Relaxed structures: Pr2O3

A uniaxial stress strained Pr2O3 along [0001]. Positive strain is tensile. The atoms and the rest of the lattice relaxed, so that the only stress is the imposed one.

Pr2O3 (P-3m1), -1% uniaxial strain along [0001], spin-polarized, relaxed in PBEsol (VASP):
{"group": "P-3m1", "cell": {"a": 3.79, "c": 5.799}, "sites": [["O", "1a", 0, 0, 0], ["O", "2d", "1/3", "2/3", 0.6479], ["Pr", "2d", "1/3", "2/3", 0.2417]]}

Pr2O3 (P-3m1), -0.5% uniaxial strain along [0001], spin-polarized, relaxed in PBEsol (VASP):
{"group": "P-3m1", "cell": {"a": 3.785, "c": 5.829}, "sites": [["O", "1a", 0, 0, 0], ["O", "2d", "1/3", "2/3", 0.6474], ["Pr", "2d", "1/3", "2/3", 0.2421]]}

Pr2O3 (P-3m1), +0.5% uniaxial strain along [0001], spin-polarized, relaxed in PBEsol (VASP):
{"group": "P-3m1", "cell": {"a": 3.776, "c": 5.887}, "sites": [["O", "1a", 0, 0, 0], ["O", "2d", "1/3", "2/3", 0.6464], ["Pr", "2d", "1/3", "2/3", 0.2428]]}

Pr2O3 (P-3m1), +1% uniaxial strain along [0001], spin-polarized, relaxed in PBEsol (VASP):
{"group": "P-3m1", "cell": {"a": 3.771, "c": 5.917}, "sites": [["O", "1a", 0, 0, 0], ["O", "2d", "1/3", "2/3", 0.6459], ["Pr", "2d", "1/3", "2/3", 0.2431]]}

Pr2O3 (P-3m1), +1% uniaxial strain along [0001], other dimensions held, spin-polarized, relaxed in PBEsol (VASP):
{"group": "P-3m1", "cell": {"a": 3.78, "c": 5.917}, "sites": [["O", "1a", 0, 0, 0], ["O", "2d", "1/3", "2/3", 0.6462], ["Pr", "2d", "1/3", "2/3", 0.2433]]}
